Magnetic moments of SrCo3Rh4O12 (Im-3)

The starting structure is that of CaMn3V4O12 (Im-3), with Mn replaced by Co, Ca replaced by Sr, and V replaced by Rh.

Method
VASP relaxed the atoms and the lattice in PBE+U, with PBE PAW potentials (O, Co, Sr_sv, Rh_pv), a 520 eV cutoff, Gaussian smearing of 0.05 eV, U = 3.32 eV on Co d and 4×4×4 k-points along the computed cell's own vectors. r2SCAN was run once at that geometry, with no U, from the same starting spins. The spins are collinear and spin–orbit coupling is left out, so no moment has an orbital part. An atom's moment is the part within a sphere round it, so the atoms' moments needn't add up to the cell's. In a test, such moments on V to Ni lay typically 0.2 to 0.4 μB from measured ordered moments. In a test, a search of spin orders like the one below ended with antiparallel spins for three in four known antiferromagnets, and with parallel ones for seven in eight ferromagnets.

Computing times, on virtual CPUs of a shared server
Method | k-points | Work | Runs | Total CPU time
PBE+U (VASP) | 4×4×4 | 1 cell of 20 atoms, relaxed | 6 | 2.4 h
r2SCAN (VASP) | 4×4×4 | 1 cell of 20 atoms, fixed geometry | 1 | 49 min
A total includes any relaxation, mostly from another method's geometry, and further runs for band edges, spin states, other properties or references, whose cells and meshes can differ.

In a metal, r2SCAN tends to overstate moments. The PBE+U formation energy is against the pure elements, each relaxed by the same method but with no U on Co. It includes the fitted corrections of Wang et al. (2021) that the Materials Project uses: −0.687 eV for each O and −1.638 eV for each Co. In a test on known compounds, such values lay typically 0.05 eV per atom from measured enthalpies, and over 0.18 in one case of ten. It doesn't show whether the crystal is stable against other compounds.

Structure
The crystal is cubic (Im-3). Its 20-atom cell in POSCAR format:
SrCo3Rh4O12
1.0
-3.7457 3.7457 3.7457
3.7457 -3.7457 3.7457
3.7457 3.7457 -3.7457
O Co Sr Rh
12 3 1 4
Direct
0.6808 0.8277 0.5085
0.6808 0.1723 0.8531
0.3192 0.8277 0.1469
0.3192 0.1723 0.4915
0.8277 0.5085 0.6808
0.1723 0.8531 0.6808
0.8277 0.1469 0.3192
0.1723 0.4915 0.3192
0.5085 0.6808 0.8277
0.8531 0.6808 0.1723
0.1469 0.3192 0.8277
0.4915 0.3192 0.1723
0.5 0 0.5
0 0.5 0.5
0.5 0.5 0
0 0 0
0 0 0.5
0.5 0 0
0 0.5 0
0.5 0.5 0.5

Spin moments in μB, in the same order of atoms:
PBE+U: 0.00 0.00 0.00 0.00 0.02 0.02 0.02 0.02 0.00 0.00 0.00 0.00 1.92 1.92 −1.91 0.00 0.00 0.00 0.00 0.00
r2SCAN: 0.05 0.05 0.05 0.05 0.07 0.07 0.07 0.07 −0.01 −0.01 −0.01 −0.01 1.79 1.78 −1.82 0.00 0.11 0.11 0.11 0.11

Results
Net spin moment of the 20-atom cell: PBE+U gives 2.10 μB, r2SCAN gives 2.72 μB
Formation energy: PBE+U gives −1.464 eV/atom
Volume: PBE+U gives 10.51 Å³ per atom

In PBE+U the state given has antiparallel spins that don't cancel, and no gap or one of under 0.1 eV. Its spins started with sizes of 4 μB on Co. The crystal was first relaxed from a start with parallel spins, and one other pattern of signs was then tried at that geometry. That lay 15 meV per atom of Co below the first state, so it was relaxed in its turn and is the one given. The first had parallel spins, with a net moment of 6.16 μB for this cell. An order that wasn't tried may lie lower. The relaxation kept the symmetry of the atoms and their starting spins. Any distortions of under 0.02 Å were then averaged out. r2SCAN reached another spin state than PBE+U did.